Tl2CaMn2Te4 (C2/m)

Tl2CaMn2Te4 was derived from Cs2CaCd2Te4 (C2/m) by replacing Cd by Mn, then replacing Cs by Tl.

We optimised the atoms and lattice with plane-wave r2SCAN in VASP, keeping the symmetry. We then ran the hybrid HSE06 (VASP) on the result.

Computing times, on virtual CPUs of a shared Intel Xeon server
Method | k-points | One run
r2SCAN (VASP) | 6×3×6 | not given
r2SCAN (GPAW) | 6×3×6 | 13 min on 8 CPUs
r2SCANh (VASP) | 3×2×3 | not given
HSE06 (VASP) | 3×2×3 | not given
PBEsol+DMFT (w2dynamics) | 8×4×8 | not given
One run is the wall time to compute the 9-atom cell from scratch, at fixed geometry with those k-points, plus any analysis of its bands, orbitals and charges, which differs between methods. DMFT's k-points and times are for primitive cells, which can have fewer atoms, and one run covers its bands and all the iterations of its loop.

Spin-orbit coupling is left out of the properties listed below, though the crystal holds Te and Tl. The formation energy's elemental references include antiferromagnetic fcc Mn. Bulk Tl2CaMn2Te4 was computed with one antiparallel order, which can lower its symmetry. At its relaxed geometry under PBEsol, the parallel order ends about 360 meV per magnetic atom higher, and no other order was tried.

The crystal is monoclinic (C2/m). Its primitive cell in JSON:
{"lattice_angstrom": [[0.0, 0.0, 4.4191], [-1.6825, 8.3101, 0.0], [-7.2102, -4.3234, -2.2095]], "species": ["Ca", "Mn", "Mn", "Te", "Te", "Te", "Te", "Tl", "Tl"], "fractional": [[0.0, 0.0, 0.0], [0.3204, 0.0217, 0.6409], [0.6795, 0.9783, 0.3591], [0.2054, 0.1857, 0.4109], [0.7946, 0.8143, 0.5891], [0.4773, 0.2479, 0.9546], [0.5227, 0.7521, 0.0454], [0.1191, 0.5529, 0.2381], [0.8809, 0.4472, 0.7619]]}

Method | Band gap (eV) | Formation energy (eV/atom) | Volume per atom (Å³) | Harmonic-mean electron mass (m_e)
r2SCAN | 1.45 | −0.823 | 32.99 | 0.736
HSE06 | 1.91 | n/a | n/a | n/a

In r2SCAN the gap is indirect; the valence edge is mainly Te p and Mn d. PBEsol in the program VASP disagrees on the harmonic-mean electron mass, giving 1.193 m_e. The machine-learned potential PET-OMat-S disagrees on the formation energy, giving −0.533 eV/atom. OFR2 in the program VASP has no result, as it failed a test of convergence. Dynamical mean-field theory (PBEsol+DMFT in w2dynamics; U = 6 eV and J = 0.76 eV on Mn d; a static U of 2 eV on Te p) describes the paramagnet at 600 K. Such results depend on U and J, and a gap is typically 0.6 eV off. The paramagnet is an insulator, whose states are 22% Mn d just below the gap and 5% just above. It has a gap of about 1.6 eV and unscreened d moments of up to 4.8 μB.

At 0 K, the machine-learned potential PET-OMat-S finds no imaginary vibration in a supercell of 18 atoms.